Relaxed structures: RuSi

The crystal structure of RuSi was changed from CsCl type to NiAs type or P213. The composition was held, and the atoms and the lattice relaxed within each structure's symmetry.

RuSi (Pm-3m), relaxed in LDA (VASP):
{"group": "Pm-3m", "cell": {"a": 2.901}, "sites": [["Ru", "1a", 0, 0, 0], ["Si", "1b", 0.5, 0.5, 0.5]]}

RuSi (P63/mmc), unstable to distortion according to a learned potential, relaxed in PBEsol (Quantum ESPRESSO):
{"group": "P6_3/mmc", "cell": {"a": 3.296, "c": 5.921}, "sites": [["Ru", "2a", 0, 0, 0], ["Si", "2c", "1/3", "2/3", 0.25]]}
